TaZr2S4Se2 (P3m1)

This crystal was modelled from TaMo2S4Se2 (P3m1) by replacing Mo by Zr.

We optimised the atoms and lattice with plane-wave r2SCAN+D3(BJ) in VASP, keeping the symmetry. We then ran the hybrid HSE06+D3(BJ) (VASP) on the result. For comparison we relaxed it with rev-vdW-DF2 (VASP).

Computing times, on virtual CPUs of a shared Intel Xeon server
Method | k-points | One run
r2SCAN+D3(BJ) (VASP) | 11×11×2 | 6.2 min on 1 CPU
rev-vdW-DF2 (VASP) | 11×11×2 | 95 s on 4 CPUs
r2SCAN (VASP) | 11×11×2 | 14 min on 1 CPU
HSE06+D3(BJ) (VASP) | 10×10×2 | 15 min on 16 CPUs
HSE03 (VASP) | 10×10×2 | 9.7 min on 16 CPUs
One run is the wall time to compute the 9-atom cell from scratch, at fixed geometry with those k-points, plus any analysis of its bands, orbitals and charges, which differs between methods. HSE06+D3(BJ) (VASP) takes its exact exchange from every second k-point along each axis. HSE03 (VASP) takes its exact exchange from every second k-point along each axis.

A machine-learned potential finds that this structure, once disturbed, distorts and gains at least 12 meV per atom. The formation energy's elemental references include the S8 molecule. HSE06+D3(BJ) tends to make a metal's bands too wide and its moments too large, so a GGA is often nearer to measurement. The density of states is a broadened average over interpolated bands, and can be 20% or more from the value at the Fermi level itself.

The crystal is trigonal (P3m1). Its primitive cell in JSON:
{"lattice_angstrom": [[3.5219, 0.0, 0.0], [-1.7609, 3.05, 0.0], [0.0, 0.0, 19.2837]], "species": ["S", "S", "S", "S", "Se", "Se", "Zr", "Zr", "Ta"], "fractional": [[0.0, 0.0, 0.5925], [0.0, 0.0, 0.7555], [0.3333, 0.6667, 0.2712], [0.3333, 0.6667, 0.4343], [0.3333, 0.6667, 0.0848], [0.3333, 0.6667, 0.9147], [0.0, 0.0, 0.3528], [0.3333, 0.6667, 0.6739], [0.0, 0.0, 0.9997]]}

Property | r2SCAN+D3(BJ) | HSE06+D3(BJ) | rev-vdW-DF2
Formation energy (eV/atom) | −1.397 | n/a | −1.271
Volume per atom (Å³) | 23.02 | n/a | 22.80
Density of states at E_F (states/eV per atom) | 0.39 | 0.24 | 0.44

It has no band gap in r2SCAN+D3(BJ), and the states at the Fermi level are mainly Ta d and Zr d. It has none in HSE06+D3(BJ) or HSE03 either. BEEF-vdW in the program VASP disagrees on the volume per atom, giving 24.79 Å³.